Relaxed structures: Te

In pure Te, one Te atom in 27 was replaced by As or I. All runs used one cell of 27 atoms, in which the atoms and the lattice relaxed.

Te (P3121), relaxed in PBE (VASP) (doubtful: the k-mesh, or the interpolation on it, may be too coarse):
{"group": "P3_121", "cell": {"a": 4.617, "c": 5.964}, "sites": [["Te", "3b", 0, 0.2545, "1/6"]]}

As substituting for Te in Te (P3121), 1 in 27, relaxed in PBE (VASP) (doubtful: the k-mesh, or the interpolation on it, may be too coarse):
27
Lattice="-6.9232 4.0221 5.9634 6.776 3.9121 5.8642 -0.0217 8.0067 -5.9634" pbc="T T T"
Te -0.585 8.951 -3.987
Te -0.61 6.942 -1.983
Te -1.09 4.021 0.035
Te 1.235 7.97 -0.02
Te -5.757 11.989 -0.027
Te -3.56 8.171 0.136
Te -3.08 12.856 1.849
Te 1.648 5.008 1.931
Te -0.547 9.002 1.931
Te 1.566 12.979 1.923
Te -2.909 5.007 1.977
Te 4.078 8.97 2.005
As -5.322 9.186 1.977
Te -3.318 10.713 3.58
Te -5.324 7.153 3.818
Te -2.965 2.939 3.919
Te 1.616 2.952 3.911
Te 3.901 6.881 3.946
Te -0.67 6.953 3.894
Te 1.56 10.991 3.962
Te -1.162 3.958 5.871
Te 3.383 3.972 5.906
Te -3.55 8.04 5.856
Te 1.062 7.952 5.924
Te -0.871 12.127 6.238
Te -0.774 8.871 7.887
Te -0.772 6.811 9.838

I substituting for Te in Te (P3121), 1 in 27, relaxed in PBE (VASP) (doubtful: the k-mesh, or the interpolation on it, may be too coarse):
27
Lattice="-6.8437 3.9091 6.1368 6.8117 3.9327 6.0837 0.0365 7.8813 -6.1368" pbc="T T T"
Te -0.638 9.032 -4.097
Te -0.641 7.027 -1.956
Te -2.972 7.756 -0.299
Te -1.146 3.899 0.022
Te 1.231 7.959 0.122
Te -2.867 4.948 2.04
I -5.025 8.687 2.04
Te 3.926 8.876 1.986
Te -2.817 12.844 2.04
Te 1.743 12.824 1.957
Te 1.663 4.918 2.069
Te -0.56 8.92 2.086
Te 3.928 6.861 4.042
Te 1.862 10.794 3.968
Te -2.819 2.933 4.057
Te 1.647 2.928 4.1
Te -0.591 6.86 4.076
Te -2.859 10.827 4.084
Te -5.246 6.443 4.378
Te -5.78 4.06 6.035
Te -1.11 3.952 6.121
Te 3.437 3.961 6.063
Te 1.151 7.866 6.087
Te -1.15 11.813 6.079
Te -3.483 7.708 6.195
Te -0.649 8.869 8.077
Te -0.712 6.838 10.041
